Relaxed structures: BaAu2ZnIn

Films of BaAu2ZnIn with (100) faces were cut to different thicknesses. Each has the bulk's composition, and bare surfaces. The in-plane lattice was held at the bulk's, and all atoms relaxed.

BaAu2ZnIn (I-4m2), relaxed in PBEsol (Quantum ESPRESSO):
{"group": "I-4m2", "cell": {"a": 4.477, "c": 11.883}, "sites": [["Au", "4e", 0, 0, 0.3822], ["Ba", "2a", 0, 0, 0], ["In", "2d", 0, 0.5, 0.75], ["Zn", "2c", 0, 0.5, 0.25]]}

The (100) surface of BaAu2ZnIn (I-4m2), 4.5 Å film, relaxed in r2SCAN (VASP):
10
Lattice="4.5345 0 0 0 12.0106 0 0 0 15.2418" pbc="T T F"
In 0 9.22 6.145
Ba 2.267 5.818 6.477
Au 2.267 10.774 6.625
Au 2.267 1.488 6.916
Zn 0 2.726 7.023
Zn 2.267 8.731 8.219
Au 0 7.494 8.326
Au 0 4.769 8.617
Ba 0 11.824 8.765
In 2.267 3.214 9.097

The (100) surface of BaAu2ZnIn (I-4m2), 4.5 Å film, relaxed in PBEsol (Quantum ESPRESSO):
10
Lattice="4.4763 0 0 0 11.8824 0 0 0 15.2418" pbc="T T F"
In 0 9.111 6.129
Ba 2.238 5.724 6.523
Au 2.238 10.678 6.56
Au 2.238 1.473 6.926
Zn 0 2.721 7.07
Zn 2.238 8.662 8.171
Au 0 7.414 8.316
Au 0 4.737 8.682
Ba 0 11.665 8.719
In 2.238 3.169 9.113

The (100) surface of BaAu2ZnIn (I-4m2), 6.7 Å film, relaxed in r2SCAN (VASP):
15
Lattice="4.5345 0 0 0 12.0106 0 0 0 17.4836" pbc="T T F"
In 0 9.028 6.4
Au 2.267 1.418 6.593
Zn 0 2.894 6.627
Ba 2.267 6.006 6.568
Au 2.267 10.619 6.681
In 2.267 3.102 8.742
Au 0 4.667 8.742
Au 0 7.469 8.742
Zn 2.267 8.922 8.742
Ba 0 11.995 8.742
Au 2.267 10.619 10.803
Au 2.267 1.418 10.891
Zn 0 2.894 10.857
Ba 2.267 6.006 10.916
In 0 9.028 11.084

The (100) surface of BaAu2ZnIn (I-4m2), 6.7 Å film, relaxed in PBEsol (Quantum ESPRESSO):
15
Lattice="4.4763 0 0 0 11.8824 0 0 0 17.4836" pbc="T T F"
In 0 8.937 6.409
Au 2.238 1.391 6.599
Ba 2.238 5.961 6.607
Zn 0 2.831 6.675
Au 2.238 10.517 6.674
In 2.238 3.057 8.742
Au 0 4.634 8.742
Au 0 7.395 8.742
Zn 2.238 8.848 8.742
Ba 0 11.852 8.742
Zn 0 2.831 10.809
Au 2.238 10.517 10.809
Au 2.238 1.391 10.885
Ba 2.238 5.961 10.876
In 0 8.937 11.075

The (100) surface of BaAu2ZnIn (I-4m2), 9.0 Å film, relaxed in r2SCAN (VASP):
20
Lattice="4.5345 0 0 0 12.0106 0 0 0 19.7254" pbc="T T F"
In 0 9.111 6.362
Ba 2.267 5.819 6.535
Au 2.267 1.519 6.664
Zn 0 2.908 6.691
Au 2.267 10.713 6.672
Au 0 7.368 8.503
Zn 2.267 8.959 8.65
Ba 0 0.063 8.794
Au 0 4.577 8.793
In 2.267 3.011 9.015
In 0 9.016 10.71
Ba 2.267 6.068 10.932
Au 2.267 10.582 10.932
Zn 0 2.953 11.076
Au 2.267 1.362 11.222
Zn 2.267 8.913 13.035
Au 0 4.708 13.053
Au 0 7.524 13.062
Ba 0 11.824 13.19
In 2.267 3.106 13.363

The (100) surface of BaAu2ZnIn (I-4m2), 9.0 Å film, relaxed in PBEsol (Quantum ESPRESSO):
20
Lattice="4.4763 0 0 0 11.8824 0 0 0 19.7254" pbc="T T F"
In 0 9.021 6.399
Ba 2.238 5.739 6.574
Au 2.238 1.504 6.676
Zn 0 2.875 6.73
Au 2.238 10.624 6.681
Au 0 7.275 8.507
Zn 2.238 8.869 8.645
Ba 0 0.068 8.801
Au 0 4.534 8.82
In 2.238 2.963 9.024
In 0 8.904 10.701
Ba 2.238 6.009 10.925
Au 2.238 10.476 10.905
Zn 0 2.928 11.08
Au 2.238 1.334 11.219
Au 0 4.683 13.045
Au 0 7.445 13.05
Zn 2.238 8.816 12.995
Ba 0 11.68 13.151
In 2.238 3.08 13.326
